Computed properties of InGa2Al2As5 (Imm2)

This crystal was derived from InGa2Al2Sb5 (Imm2; itself made from GaSb by substitution) by replacing Sb by As.

How was it computed?
The geometry is from PBE (VASP, 450 eV cutoff) under symmetry constraints. Single-point runs followed with the hybrid HSE06@PBE (GPAW) and TPSS (VASP). Values from the machine-learned potential SevenNet-l3i5 follow a separate relaxation.

Computing times, on virtual CPUs of a shared server
Method | k-points | One run
PBE (VASP) | 6×6×6 | not given
TPSS (VASP) | 6×6×6 | not given
HSE06@PBE (GPAW) | 3×3×3 | 7.7 min on 2 CPUs
SevenNet-l3i5 | n/a | under 1 s on 1 CPU
One run is the wall time to compute the 10-atom cell from scratch, at fixed geometry with those k-points, plus any analysis of its bands, orbitals and charges, which differs between methods.

Where are the atoms?
The crystal is orthorhombic, Imm2 (No. 44), with a = 4.120 Å, b = 20.593 Å, c = 5.831 Å. Its sites are Al 4d (0, 0.2027, 0.999); Ga 4d (0, 0.3967, 0.001); In 2a (0, 0, 0.000); As 4d (0, 0.1066, 0.743), 2b (1/2, 0, 0.280), 4d (0, 0.2996, 0.742). Al has 4 As at 2.48 to 2.50 Å; In has 4 As at 2.63 to 2.66 Å; Ga has 4 As at 2.49 to 2.50 Å.

What is known of its stability?
At 0 K, SevenNet-l3i5 finds no imaginary vibration in a supercell of 80 atoms.

What does the calculation predict?
Property | Method and value
Band gap (eV) | PBE gives 0.42, HSE06@PBE gives 1.13, TPSS gives 0.58
Formation energy (eV/atom) | PBE gives −0.370, SevenNet-l3i5 gives −0.380
Volume per atom (Å³) | PBE gives 24.74, SevenNet-l3i5 gives 24.91
Bulk modulus (GPa) | SevenNet-l3i5 gives 59
Harmonic-mean electron mass (m_e) | PBE gives 0.038
Harmonic-mean hole mass (m_e) | PBE gives 0.34

In PBE the gap is nearly direct; the valence edge is mainly As p; the conduction edge is mainly As s and Ga s.